Relaxed structures: ScSb

In ScSb, every Sb atom was replaced by P or Bi. Each began in the structure of ScSb, and the atoms and the lattice relaxed within its symmetry.

ScP (Fm-3m), relaxed in LDA (VASP):
{"group": "Fm-3m", "cell": {"a": 5.208}, "sites": [["P", "4b", 0, 0, 0.5], ["Sc", "4a", 0, 0, 0]]}

ScBi (Fm-3m), relaxed in LDA (VASP):
{"group": "Fm-3m", "cell": {"a": 5.881}, "sites": [["Bi", "4b", 0, 0, 0.5], ["Sc", "4a", 0, 0, 0]]}

ScBi (Fm-3m), held on the lattice of ScSb, relaxed in LDA (VASP):
{"group": "Fm-3m", "cell": {"a": 5.753}, "sites": [["Bi", "4b", 0, 0, 0.5], ["Sc", "4a", 0, 0, 0]]}
